Relaxed structures: Y2AuO4

In Y2AuO4, every Au atom was replaced by Cu, Pd or Ag. Each began in the structure of Y2AuO4, and the atoms and the lattice relaxed within its symmetry.

Y2CuO4 (I4/mmm), held on the lattice of Y2AuO4, relaxed in PBEsol (VASP):
{"group": "I4/mmm", "cell": {"a": 4.034, "c": 11.442}, "sites": [["Cu", "2b", 0, 0, 0.5], ["O", "4c", 0, 0.5, 0], ["O", "4d", 0, 0.5, 0.25], ["Y", "4e", 0, 0, 0.1549]]}
